Relaxed structures: MgNiO2

In MgNiO2, every Mg atom was replaced by Ca, Zn or Cd. Each began in the structure of MgNiO2, and the atoms and the lattice relaxed within its symmetry.

CaNiO2 (P4/mmm), spin-polarized, unstable to distortion according to a learned potential, relaxed in HSE06:
{"group": "P4/mmm", "cell": {"a": 3.196, "c": 4.484}, "sites": [["Ca", "1a", 0, 0, 0], ["Ni", "1d", 0.5, 0.5, 0.5], ["O", "1b", 0, 0, 0.5], ["O", "1c", 0.5, 0.5, 0]]}

CaNiO2 (started in P4/mmm), spin-polarized, unstable to distortion according to a learned potential, relaxed in PBEsol:
{"group": "Pmmm", "cell": {"a": 3.165, "b": 3.168, "c": 4.439}, "sites": [["Ca", "1a", 0, 0, 0], ["Ni", "1h", 0.5, 0.5, 0.5], ["O", "1c", 0, 0, 0.5], ["O", "1f", 0.5, 0.5, 0]]}

CaNiO2 (started in P4/mmm), spin-polarized, unstable to distortion according to a learned potential, relaxed in r2SCAN:
{"group": "Pmmm", "cell": {"a": 3.19, "b": 3.192, "c": 4.478}, "sites": [["Ca", "1a", 0, 0, 0], ["Ni", "1h", 0.5, 0.5, 0.5], ["O", "1c", 0, 0, 0.5], ["O", "1f", 0.5, 0.5, 0]]}

ZnNiO2 (Pmmm), spin-polarized, relaxed in r2SCAN:
{"group": "Pmmm", "cell": {"a": 2.979, "b": 2.982, "c": 4.215}, "sites": [["Ni", "1h", 0.5, 0.5, 0.5], ["O", "1c", 0, 0, 0.5], ["O", "1f", 0.5, 0.5, 0], ["Zn", "1a", 0, 0, 0]]}

CdNiO2 (Pmmm), spin-polarized, unstable to distortion according to a learned potential, relaxed in HSE06:
{"group": "Pmmm", "cell": {"a": 3.172, "b": 3.173, "c": 4.485}, "sites": [["Cd", "1a", 0, 0, 0], ["Ni", "1h", 0.5, 0.5, 0.5], ["O", "1c", 0, 0, 0.5], ["O", "1f", 0.5, 0.5, 0]]}

CdNiO2 (Pmmm), spin-polarized, unstable to distortion according to a learned potential, relaxed in PBEsol:
{"group": "Pmmm", "cell": {"a": 3.149, "b": 3.154, "c": 4.46}, "sites": [["Cd", "1a", 0, 0, 0], ["Ni", "1h", 0.5, 0.5, 0.5], ["O", "1c", 0, 0, 0.5], ["O", "1f", 0.5, 0.5, 0]]}

CdNiO2 (Pmmm), spin-polarized, unstable to distortion according to a learned potential, relaxed in r2SCAN:
{"group": "Pmmm", "cell": {"a": 3.169, "b": 3.171, "c": 4.483}, "sites": [["Cd", "1a", 0, 0, 0], ["Ni", "1h", 0.5, 0.5, 0.5], ["O", "1c", 0, 0, 0.5], ["O", "1f", 0.5, 0.5, 0]]}

CdNiO2 (Pmmm), held on the lattice of MgNiO2, spin-polarized, relaxed in HSE06:
{"group": "Pmmm", "cell": {"a": 2.958, "b": 2.96, "c": 4.176}, "sites": [["Cd", "1a", 0, 0, 0], ["Ni", "1h", 0.5, 0.5, 0.5], ["O", "1c", 0, 0, 0.5], ["O", "1f", 0.5, 0.5, 0]]}

CdNiO2 (Pmmm), held on the lattice of MgNiO2, spin-polarized, relaxed in PBEsol:
{"group": "Pmmm", "cell": {"a": 2.938, "b": 2.943, "c": 4.15}, "sites": [["Cd", "1a", 0, 0, 0], ["Ni", "1h", 0.5, 0.5, 0.5], ["O", "1c", 0, 0, 0.5], ["O", "1f", 0.5, 0.5, 0]]}

CdNiO2 (Pmmm), held on the lattice of MgNiO2, spin-polarized, relaxed in r2SCAN:
{"group": "Pmmm", "cell": {"a": 2.953, "b": 2.956, "c": 4.172}, "sites": [["Cd", "1a", 0, 0, 0], ["Ni", "1h", 0.5, 0.5, 0.5], ["O", "1c", 0, 0, 0.5], ["O", "1f", 0.5, 0.5, 0]]}
